Relaxed structures: Ni20B6Sn3

One point defect at a time was put into Ni20B6Sn3: B vacancy; Ni vacancy (3-fold site). The perfect cell has 29 atoms. Its lattice was held, and the atoms relaxed.

A neutral Ni vacancy (3-fold site) in Ni20B6Sn3 (Fm-3m), 29-atom cell, spin-polarized, relaxed in r2SCAN (VASP) (doubtful: the result may have an error that comes from the set-up or the analysis):
{"group": "R3m", "cell": {"a": 7.484, "c": 18.333}, "sites": [["B", "9b", 0.0225, 0.5113, 0.2422], ["B", "9b", 0.1856, 0.3711, 0.0945], ["Ni", "3a", 0, 0, 0.3861], ["Ni", "9b", 0.016, 0.508, 0.1281], ["Ni", "9b", 0.1022, 0.5511, 0.5536], ["Ni", "9b", 0.1911, 0.3821, 0.2083], ["Ni", "9b", 0.2206, 0.4412, 0.7809], ["Ni", "18c", 0.0086, 0.3347, 0.3333], ["Sn", "3a", 0, 0, 0.0003], ["Sn", "3a", 0, 0, 0.2475], ["Sn", "3a", 0, 0, 0.7288]]}

A neutral Ni vacancy (3-fold site) in Ni20B6Sn3 (Fm-3m), 29-atom cell, spin-polarized, relaxed in PBEsol (VASP) (doubtful: the result may have an error that comes from the set-up or the analysis):
{"group": "R3m", "cell": {"a": 7.464, "c": 18.283}, "sites": [["B", "9b", 0.0222, 0.5111, 0.2425], ["B", "9b", 0.1852, 0.3704, 0.0944], ["Ni", "3a", 0, 0, 0.3863], ["Ni", "9b", 0.0144, 0.5072, 0.128], ["Ni", "9b", 0.1022, 0.5511, 0.5536], ["Ni", "9b", 0.1914, 0.3828, 0.2083], ["Ni", "9b", 0.2206, 0.4413, 0.781], ["Ni", "18c", 0.0082, 0.334, 0.3335], ["Sn", "3a", 0, 0, 0.0003], ["Sn", "3a", 0, 0, 0.2474], ["Sn", "3a", 0, 0, 0.7268]]}
